Relaxed structures: MnTiO3

In MnTiO3, every Ti atom was replaced by Ge or Zr. Each began in the structure of MnTiO3, and the atoms and the lattice relaxed within its symmetry.

MnZrO3 (R-3), spin-polarized, relaxed in PBEsol (GPAW):
{"group": "R-3", "cell": {"a": 5.393, "c": 14.264}, "sites": [["Mn", "6c", 0, 0, 0.3601], ["O", "18f", 0.0115, 0.7058, 0.7528], ["Zr", "6c", 0, 0, 0.1451]]}

MnZrO3 (R-3), held on the lattice of MnTiO3, spin-polarized, relaxed in PBEsol (GPAW):
{"group": "R-3", "cell": {"a": 5.089, "c": 14.136}, "sites": [["Mn", "6c", 0, 0, 0.3545], ["O", "18f", 0.0014, 0.3006, 0.2485], ["Zr", "6c", 0, 0, 0.1426]]}
